Crystal record: Mn2Co2OF6 (Fd-3m)

The starting structure is that of Hg2Zn2OF6 (Fd-3m), with Zn replaced by Co, and Hg replaced by Mn.

VASP relaxed the atoms and the lattice in PBE+U, with PBE PAW potentials (O, F, Mn_pv, Co), a 520 eV cutoff, Gaussian smearing of 0.05 eV, U = 3.9 eV on Mn d, U = 3.32 eV on Co d and 4×4×4 k-points along the computed cell's own vectors. r2SCAN was run once at that geometry, with no U, from the same starting spins. The spins are collinear and spin–orbit coupling is left out, so no moment has an orbital part. An atom's moment is the part within a sphere round it, so the atoms' moments needn't add up to the cell's. In a test, such moments on V to Ni lay typically 0.2 to 0.4 μB from measured ordered moments. In a test, a search of spin orders like the one below ended with antiparallel spins for three in four known antiferromagnets, and with parallel ones for seven in eight ferromagnets.

Computing times, on virtual CPUs of a shared server
Method | k-points | Work | Runs | Total CPU time
PBE+U (VASP) | 4×4×4 | 1 cell of 22 atoms, relaxed | 4 | 5 h
r2SCAN (VASP) | 4×4×4 | 1 cell of 22 atoms, fixed geometry | 1 | 52 min
A total includes any relaxation, mostly from another method's geometry, and further runs for band edges, spin states, other properties or references, whose cells and meshes can differ.

The PBE+U formation energy is against the pure elements, each relaxed by the same method but with no U on Mn or Co. It includes the fitted corrections of Wang et al. (2021) that the Materials Project uses: −0.687 eV for each O, −0.462 eV for each F, −1.668 eV for each Mn and −1.638 eV for each Co. In a test on known compounds, such values lay typically 0.05 eV per atom from measured enthalpies, and over 0.18 in one case of ten. It doesn't show whether the crystal is stable against other compounds.

The crystal is cubic (Fd-3m). Its 22-atom cell in JSON:
{"lattice_angstrom": [[0.0, 5.1248, 5.1248], [5.1248, 0.0, 5.1248], [5.1248, 5.1248, 0.0]], "species": ["O", "O", "F", "F", "F", "F", "F", "F", "F", "F", "F", "F", "F", "F", "Mn", "Mn", "Mn", "Mn", "Co", "Co", "Co", "Co"], "fractional": [[0.25, 0.25, 0.25], [0.0, 0.0, 0.0], [0.5375, 0.9625, 0.5375], [0.2875, 0.7125, 0.2875], [0.5375, 0.5375, 0.9625], [0.9625, 0.5375, 0.5375], [0.5375, 0.9625, 0.9625], [0.9625, 0.9625, 0.5375], [0.9625, 0.5375, 0.9625], [0.7125, 0.2875, 0.2875], [0.2875, 0.7125, 0.7125], [0.7125, 0.2875, 0.7125], [0.2875, 0.2875, 0.7125], [0.7125, 0.7125, 0.2875], [0.125, 0.125, 0.625], [0.125, 0.625, 0.125], [0.625, 0.125, 0.125], [0.125, 0.125, 0.125], [0.625, 0.625, 0.125], [0.625, 0.125, 0.625], [0.125, 0.625, 0.625], [0.625, 0.625, 0.625]]}

Spin moments in μB, in the same order of atoms:
PBE+U: 0.02 0.02 0.07 0.07 0.07 0.07 0.07 0.07 0.07 0.07 0.07 0.07 0.07 0.07 4.69 4.69 4.69 4.69 2.80 2.80 2.80 2.80
r2SCAN: 0.08 0.08 0.10 0.10 0.10 0.10 0.10 0.10 0.10 0.10 0.10 0.10 0.10 0.10 4.64 4.64 4.64 4.64 2.75 2.75 2.75 2.75

Net spin moment of the 22-atom cell: PBE+U gives 32.00 μB, r2SCAN gives 32.01 μB
Formation energy: PBE+U gives −2.386 eV/atom
Volume: PBE+U gives 12.24 Å³ per atom

In PBE+U the state given has parallel spins, and a gap at the computed k-points. Its spins started with sizes of 5 μB on Mn and 4 μB on Co. The crystal was first relaxed from a start with parallel spins, and two other patterns of signs were then tried at that geometry. The first state is the one given. The nearest other had antiparallel spins that cancel, and lay 13 meV per atom of Co or Mn above it. An order that wasn't tried may lie lower. The relaxation kept the symmetry of the atoms and their starting spins. Any distortions of under 0.02 Å were then averaged out.